Relaxed structures: Sc3V3Tl2C2

In Sc3V3Tl2C2, every Sc atom was replaced by Ti, Y or La. Each began in the structure of Sc3V3Tl2C2, and the atoms and the lattice relaxed within its symmetry.

La3V3Tl2C2 (P-4m2), spin-polarized, unstable to distortion according to a learned potential, relaxed in r2SCAN (VASP):
{"group": "P-4m2", "cell": {"a": 4.762, "c": 9.466}, "sites": [["C", "2f", 0.5, 0.5, 0.2042], ["La", "1c", 0.5, 0.5, 0.5], ["La", "2g", 0, 0.5, 0.7563], ["Tl", "1a", 0, 0, 0], ["Tl", "1d", 0, 0, 0.5], ["V", "1b", 0.5, 0.5, 0], ["V", "2g", 0, 0.5, 0.2138]]}

La3V3Tl2C2 (P-4m2), held on the lattice of Sc3V3Tl2C2, spin-polarized, relaxed in PBE (VASP) (doubtful):
{"group": "P-4m2", "cell": {"a": 4.345, "c": 8.572}, "sites": [["C", "2f", 0.5, 0.5, 0.2129], ["La", "1c", 0.5, 0.5, 0.5], ["La", "2g", 0, 0.5, 0.7363], ["Tl", "1a", 0, 0, 0], ["Tl", "1d", 0, 0, 0.5], ["V", "1b", 0.5, 0.5, 0], ["V", "2g", 0, 0.5, 0.2143]]}
